Relaxed structures: Hf2Te3S3

Biaxial strain was applied to a sheet of Hf2Te3S3 in its plane. Positive strain is tensile. Only the atoms relaxed in the strained cells.

A sheet of Hf2Te3S3, relaxed in PBEsol:
8
Lattice="3.6765 0 0 0 5.9036 0 0 0 19.4294" pbc="T T F"
S 0 2.016 6.437
S 0 5.834 6.634
Hf 1.838 1.038 8.013
S 1.838 4.676 9.216
Te 0 1.747 10.098
Hf 0 4.769 10.989
Te 1.838 3.325 12.787
Te 1.838 0.209 12.874

A sheet of Hf2Te3S3, +1% biaxial strain in its plane, relaxed in PBEsol:
8
Lattice="3.7132 0 0 0 5.962 0 0 0 19.4294" pbc="T T F"
S 0 2.004 6.456
S 0 5.882 6.658
Hf 1.857 1.022 8.024
S 1.857 4.731 9.227
Te 0 1.766 10.092
Hf 0 4.84 10.984
Te 1.857 3.387 12.754
Te 1.857 0.215 12.853

A sheet of Hf2Te3S3, +2% biaxial strain in its plane, relaxed in PBEsol:
8
Lattice="3.75 0 0 0 6.021 0 0 0 19.4294" pbc="T T F"
S 0 1.995 6.473
S 0 5.934 6.681
Hf 1.875 1.01 8.034
S 1.875 4.789 9.237
Te 0 1.784 10.087
Hf 0 4.909 10.98
Te 1.875 3.446 12.722
Te 1.875 0.217 12.833

A sheet of Hf2Te3S3, +3% biaxial strain in its plane, relaxed in PBEsol:
8
Lattice="3.7868 0 0 0 6.0801 0 0 0 19.4294" pbc="T T F"
S 0 1.996 6.497
S 0 5.996 6.705
Hf 1.893 1.005 8.047
S 1.893 4.848 9.243
Te 0 1.799 10.085
Hf 0 4.972 10.972
Te 1.893 3.498 12.684
Te 1.893 0.206 12.814
